Relaxed structures: FeAlSi

One point defect at a time was put into FeAlSi: Al vacancy; Fe-on-Si antisite. The perfect cell has 27 atoms. Its lattice was held, and the atoms relaxed.

FeAlSi (I4mm), spin-polarized, relaxed in r2SCAN:
{"group": "I4mm", "cell": {"a": 3.048, "c": 7.779}, "sites": [["Al", "2a", 0, 0, 0.327], ["Fe", "2a", 0, 0, 0], ["Si", "2a", 0, 0, 0.6431]]}

A neutral Al vacancy in FeAlSi (I4mm), 27-atom cell, spin-polarized, relaxed in r2SCAN:
{"group": "I4mm", "cell": {"a": 9.145, "c": 7.779}, "sites": [["Al", "8c", 0.1642, 0.1642, 0.1583], ["Al", "8d", 0, 0.335, 0.6615], ["Fe", "2a", 0, 0, 0.3266], ["Fe", "8c", 0.1738, 0.1738, 0.8339], ["Fe", "8d", 0, 0.3318, 0.3352], ["Si", "2a", 0, 0, 0.935], ["Si", "8c", 0.1545, 0.1545, 0.4885], ["Si", "8d", 0, 0.3312, 0.9751]]}

A neutral Al vacancy in FeAlSi (I4mm), 27-atom cell, spin-polarized, relaxed in PBEsol:
{"group": "I4mm", "cell": {"a": 9.115, "c": 7.792}, "sites": [["Al", "8c", 0.161, 0.161, 0.1579], ["Al", "8d", 0, 0.3362, 0.662], ["Fe", "2a", 0, 0, 0.3336], ["Fe", "8c", 0.1758, 0.1758, 0.8329], ["Fe", "8d", 0, 0.331, 0.3374], ["Si", "2a", 0, 0, 0.9139], ["Si", "8c", 0.1553, 0.1553, 0.4914], ["Si", "8d", 0, 0.3311, 0.9743]]}

A neutral Fe-on-Si antisite in FeAlSi (I4mm), 27-atom cell, spin-polarized, relaxed in r2SCAN:
{"group": "I4mm", "cell": {"a": 9.145, "c": 7.779}, "sites": [["Al", "2a", 0, 0, 0.3331], ["Al", "8c", 0.1584, 0.1584, 0.8297], ["Al", "8d", 0, 0.3404, 0.3235], ["Fe", "2a", 0, 0, 0.0172], ["Fe", "2a", 0, 0, 0.6436], ["Fe", "8c", 0.1729, 0.1729, 0.4895], ["Fe", "8d", 0, 0.3341, 0.0034], ["Si", "8c", 0.1677, 0.1677, 0.1503], ["Si", "8d", 0, 0.3263, 0.6381]]}

A neutral Fe-on-Si antisite in FeAlSi (I4mm), 27-atom cell, spin-polarized, relaxed in PBEsol:
{"group": "I4mm", "cell": {"a": 9.115, "c": 7.792}, "sites": [["Al", "2a", 0, 0, 0.3387], ["Al", "8c", 0.1558, 0.1558, 0.829], ["Al", "8d", 0, 0.3422, 0.3224], ["Fe", "2a", 0, 0, 0.0225], ["Fe", "2a", 0, 0, 0.6452], ["Fe", "8c", 0.1762, 0.1762, 0.4879], ["Fe", "8d", 0, 0.3339, 0.0046], ["Si", "8c", 0.1679, 0.1679, 0.152], ["Si", "8d", 0, 0.3239, 0.6354]]}
